Relaxed structures: Bi3Se4

Sheets with different numbers of (0001) layers were taken from layered Bi3Se4, stacked as in the bulk. Each sheet stands free in vacuum, and its atoms and in-plane lattice relaxed.

Bi3Se4 (R-3m), relaxed in LDA:
{"group": "R-3m", "cell": {"a": 4.28, "c": 36.139}, "sites": [["Bi", "3a", 0, 0, 0], ["Bi", "6c", 0, 0, 0.4299], ["Se", "6c", 0, 0, 0.1355], ["Se", "6c", 0, 0, 0.2889]]}

A sheet of Bi3Se4 (R-3m), 1 layer, relaxed in LDA:
7
Lattice="4.2428 0 0 -2.1214 3.6744 0 0 0 22.8761" pbc="T T F"
Se 0 0 6.49
Bi 2.121 1.225 7.879
Se 0 2.45 9.813
Bi 0 0 11.438
Se 2.121 1.225 13.063
Bi 0 2.45 14.997
Se 0 0 16.386

A sheet of Bi3Se4 (R-3m), 2 layers, relaxed in LDA:
14
Lattice="4.2592 0 0 -2.1296 3.6886 0 0 0 35.1238" pbc="T T F"
Se 0 0 6.537
Bi 2.13 1.23 7.916
Se 0 2.459 9.838
Bi 0 0 11.452
Se 2.13 1.23 13.069
Bi 0 2.459 14.982
Se 0 0 16.391
Se 2.13 1.23 18.733
Bi 0 2.459 20.141
Se 0 0 22.055
Bi 2.13 1.23 23.672
Se 0 2.459 25.286
Bi 0 0 27.208
Se 2.13 1.23 28.587
